Relaxed structures: ZrIrRhIn

One point defect at a time was put into ZrIrRhIn: Rh-on-Zr antisite; Rh vacancy; Ir vacancy. The perfect cell has 32 atoms. Its lattice was held, and the atoms relaxed.

A neutral Rh-on-Zr antisite in ZrIrRhIn (I-4m2), 32-atom cell, relaxed in r2SCAN:
{"group": "I-4m2", "cell": {"a": 8.708, "c": 14.339}, "sites": [["In", "2c", 0, 0.5, 0.25], ["In", "2d", 0, 0.5, 0.75], ["In", "4e", 0, 0, 0.2541], ["In", "8g", 0.2407, 0.2407, 0], ["Ir", "8i", 0, 0.2434, 0.1265], ["Ir", "8i", 0, 0.2498, 0.6228], ["Rh", "2a", 0, 0, 0], ["Rh", "8i", 0, 0.2447, 0.8724], ["Rh", "8i", 0, 0.2498, 0.3783], ["Zr", "2b", 0, 0, 0.5], ["Zr", "4f", 0, 0.5, 0.0002], ["Zr", "8h", 0.2494, 0.2506, 0.25]]}

A neutral Rh-on-Zr antisite in ZrIrRhIn (I-4m2), 32-atom cell, relaxed in PBEsol:
{"group": "I-4m2", "cell": {"a": 8.628, "c": 14.335}, "sites": [["In", "2c", 0, 0.5, 0.25], ["In", "2d", 0, 0.5, 0.75], ["In", "4e", 0, 0, 0.2541], ["In", "8g", 0.2413, 0.2413, 0], ["Ir", "8i", 0, 0.2431, 0.1262], ["Ir", "8i", 0, 0.2499, 0.6229], ["Rh", "2a", 0, 0, 0], ["Rh", "8i", 0, 0.2445, 0.8727], ["Rh", "8i", 0, 0.25, 0.3779], ["Zr", "2b", 0, 0, 0.5], ["Zr", "4f", 0, 0.5, 0.0003], ["Zr", "8h", 0.2494, 0.2506, 0.25]]}

A neutral Rh vacancy in ZrIrRhIn (I-4m2), 32-atom cell, relaxed in r2SCAN:
{"group": "I-4m2", "cell": {"a": 8.708, "c": 14.339}, "sites": [["In", "8i", 0, 0.2507, 0.1233], ["In", "8i", 0, 0.2536, 0.6296], ["Ir", "2a", 0, 0, 0], ["Ir", "2b", 0, 0, 0.5], ["Ir", "4f", 0, 0.5, 0.504], ["Ir", "8h", 0.2465, 0.2535, 0.25], ["Rh", "2c", 0, 0.5, 0.25], ["Rh", "4e", 0, 0, 0.2503], ["Rh", "8g", 0.25, 0.25, 0], ["Zr", "8i", 0, 0.2492, 0.3767], ["Zr", "8i", 0, 0.2513, 0.87]]}

A neutral Rh vacancy in ZrIrRhIn (I-4m2), 32-atom cell, relaxed in PBEsol:
{"group": "I-4m2", "cell": {"a": 8.628, "c": 14.335}, "sites": [["In", "8i", 0, 0.2508, 0.1231], ["In", "8i", 0, 0.254, 0.6299], ["Ir", "2a", 0, 0, 0], ["Ir", "2b", 0, 0, 0.5], ["Ir", "4f", 0, 0.5, 0.5041], ["Ir", "8h", 0.2459, 0.2541, 0.25], ["Rh", "2c", 0, 0.5, 0.25], ["Rh", "4e", 0, 0, 0.2503], ["Rh", "8g", 0.25, 0.25, 0], ["Zr", "8i", 0, 0.2491, 0.3769], ["Zr", "8i", 0, 0.251, 0.8701]]}

A neutral Ir vacancy in ZrIrRhIn (I-4m2), 32-atom cell, relaxed in r2SCAN:
{"group": "I-4m2", "cell": {"a": 8.708, "c": 14.339}, "sites": [["In", "8i", 0, 0.2451, 0.1202], ["In", "8i", 0, 0.2488, 0.6258], ["Ir", "2b", 0, 0, 0.5], ["Ir", "4f", 0, 0.5, 0.0007], ["Ir", "8h", 0.2495, 0.2505, 0.25], ["Rh", "2c", 0, 0.5, 0.25], ["Rh", "2d", 0, 0.5, 0.75], ["Rh", "4e", 0, 0, 0.2466], ["Rh", "8g", 0.2469, 0.2469, 0.5], ["Zr", "8i", 0, 0.2505, 0.8777], ["Zr", "8i", 0, 0.2515, 0.3742]]}

A neutral Ir vacancy in ZrIrRhIn (I-4m2), 32-atom cell, relaxed in PBEsol:
{"group": "I-4m2", "cell": {"a": 8.628, "c": 14.335}, "sites": [["In", "8i", 0, 0.2446, 0.1199], ["In", "8i", 0, 0.2487, 0.6261], ["Ir", "2b", 0, 0, 0.5], ["Ir", "4f", 0, 0.5, 0.0007], ["Ir", "8h", 0.2495, 0.2505, 0.25], ["Rh", "2c", 0, 0.5, 0.25], ["Rh", "2d", 0, 0.5, 0.75], ["Rh", "4e", 0, 0, 0.2465], ["Rh", "8g", 0.2461, 0.2461, 0.5], ["Zr", "8i", 0, 0.2506, 0.8777], ["Zr", "8i", 0, 0.2515, 0.374]]}
